Sm2Mn2CoSi5 (Ibam)

The starting structure is that of Dy2Co3Si5 (C2/c), with Dy replaced by Sm, and the Co on one of its sites replaced by Mn.

VASP relaxed the atoms and the lattice in PBE, with PBE PAW potentials (Si, Mn_pv, Co, Sm_3), a 520 eV cutoff, Gaussian smearing of 0.1 eV and 5×5×5 k-points along the computed cell's own vectors. The spins are collinear and spin–orbit coupling is left out, so no moment has an orbital part. An atom's moment is the part within a sphere round it, so the atoms' moments needn't add up to the cell's. In a test, such moments on V to Ni lay typically 0.2 to 0.4 μB from measured ordered moments. In a test, a search of spin orders like the one below ended with antiparallel spins for three in four known antiferromagnets, and with parallel ones for seven in eight ferromagnets.

Computing times, on virtual CPUs of a shared server
Method | k-points | Work | Runs | Total CPU time
PBE (VASP) | 5×5×5 | 1 cell of 20 atoms, relaxed | 5 | 3.9 h
A total includes any relaxation, mostly from another method's geometry, and further runs for band edges, spin states, other properties or references, whose cells and meshes can differ.

The 4f electrons of Sm are frozen in the core, as in Sm³⁺, so no computed moment includes theirs. By Hund's rules the free ion has 0.71 μB, from spin and orbit together, and a crystal's field can lower that. The PBE formation energy is against the pure elements, each relaxed by the same method, and has no fitted corrections. In a test on known compounds, such values lay typically 0.05 eV per atom from measured enthalpies, and over 0.18 in one case of ten. It doesn't show whether the crystal is stable against other compounds.

The crystal is orthorhombic (Ibam). Its 20-atom cell in extended XYZ format, in Å:
20
Lattice="5.5096 -5.9687 -0.0164 5.5096 5.9687 -0.0164 -2.7264 0 4.7714" pbc="T T T"
Si 4.828 3.472 1.176
Si 3.465 -3.472 3.562
Si 4.828 0 1.176
Si 3.465 0 3.562
Si 4.828 -3.472 1.176
Si 3.465 3.472 3.562
Si 1.405 -1.135 0.803
Si 0.042 1.135 3.189
Si 6.888 1.135 3.936
Si 8.251 -1.135 1.55
Mn 2.061 1.729 4.342
Mn 3.424 -1.729 1.957
Mn 6.232 -1.729 0.396
Mn 4.869 1.729 2.782
Co -2.045 0 3.579
Co -0.682 0 1.193
Sm 7.439 1.634 1.086
Sm 2.217 1.634 1.267
Sm 0.854 -1.634 3.653
Sm 6.076 -1.634 3.472

Spin moments in μB, without the 4f electrons of Sm, in the same order of atoms:
PBE: −0.02 −0.02 −0.04 −0.04 −0.02 −0.02 −0.02 −0.02 −0.02 −0.02 1.16 1.16 1.16 1.16 −0.16 −0.16 −0.04 −0.04 −0.04 −0.04

Property | Method and value
Net spin moment of the 20-atom cell, without the 4f electrons of Sm | PBE gives 3.79 μB
Formation energy | PBE gives −0.584 eV/atom
Volume | PBE gives 15.66 Å³ per atom

In PBE the state given has antiparallel spins that don't cancel, and no gap or one of under 0.1 eV. Its spins started with sizes of 4 μB on Mn and 2.5 μB on Co. The crystal was first relaxed from a start with parallel spins, and two other patterns of signs were then tried at that geometry. The first state is the one given. The nearest other had antiparallel spins that cancel, and lay 15 meV per atom of Mn above it. An order that wasn't tried may lie lower. The relaxation kept the symmetry of the atoms and their starting spins. Any distortions of under 0.02 Å were then averaged out. The crystal started in the space group C2/c and ended in Ibam.